Cubic TiAg2In from first principles

TiAg2In was built from ZrAg2In (F-43m) by replacing Zr by Ti.

Structure relaxed by r2SCAN in our DFT code. Relaxed separately: PBEsol (our DFT code).

Computing times, on virtual CPUs of a shared AMD EPYC server
Method | k-points | One run
r2SCAN (our DFT code) | 10×10×10 | 19 s on 1 CPU
PBEsol (our DFT code) | 10×10×10 | 16 s on 1 CPU
rMS-RPBEl (VASP) | 10×10×10 | not given
SCAN (VASP) | 10×10×10 | not given
HSE06 (our DFT code) | 8×8×8 | 46 s on 4 CPUs
RPA@r2SCAN (VASP) | n/a | not given
PBEsol+DMFT (w2dynamics) | 16×16×16 | not given
One run is the wall time to compute the 4-atom cell from scratch, at fixed geometry with those k-points, plus any analysis of its bands, orbitals and charges, which differs between methods. The RPA's time for a cell covers about twenty starts of its program, on the primitive cell and several k-meshes, which count as one run. DMFT's k-points and times are for primitive cells, which can have fewer atoms, and one run covers its bands and all the iterations of its loop.

The plasma energy is the unscreened one, from the bands' slopes on the Fermi surface, which was sampled on a fine grid of its own, and not on the k-mesh. It is not the plasmon's energy, which is shifted by transitions between bands. Among metals that have been measured, Drude fits to optical data mostly come within 10% of such values for simple and noble metals. They are up to about 40% lower for transition metals and their compounds, and lower still for strongly correlated ones. The resistivity is only the part that phonons cause in a perfect, ordered crystal, by the Boltzmann equation with harmonic phonons and no thermal expansion. In tests, half of 74 compounds measured 1.1 to 2 times r2SCAN's value, or 1.2 to 2.1 times PBEsol's, in part from their defects. A quarter measured more, carbides often several times as much, and a few about a third less than was computed.

The crystal is cubic, F-43m (No. 216), with a = 6.611 Å. Its sites are Ti 4b (0, 0, 1/2); Ag 4a (0, 0, 0), 4c (1/4, 1/4, 1/4); In 4d (1/4, 1/4, 3/4).

Method | Formation energy (eV/atom) | Volume per atom (Å³) | Resistivity from phonons at 300 K (mean over directions), in μΩ cm | Drude plasma energy (mean over directions), in eV
r2SCAN | 0.019 | 18.06 | 39.4 | 3.65
PBEsol | −0.021 | 17.55 | 33.3 | 3.62

It has no band gap in r2SCAN, and the states at the Fermi level are mainly Ti d. It has none in HSE06 either. Dynamical mean-field theory (PBEsol+DMFT in w2dynamics; U = 3.7 eV and J = 0.57 eV on Ti d) describes the paramagnet at 600 K. Such results depend on U and J. The paramagnet is a Fermi liquid. It has a mass enhancement of 1.4 and no large unscreened d moment.

At 0 K, r2SCAN finds no imaginary vibration in a supercell of 108 atoms. The RPA's numerical error is about 5 meV per atom in a crystal with a clear gap and 15 in one without, or at times three times that, so it doesn't resolve smaller differences. In RPA@r2SCAN (VASP), at the r2SCAN geometry, this crystal's formation energy from the elements is 0.003 eV/atom.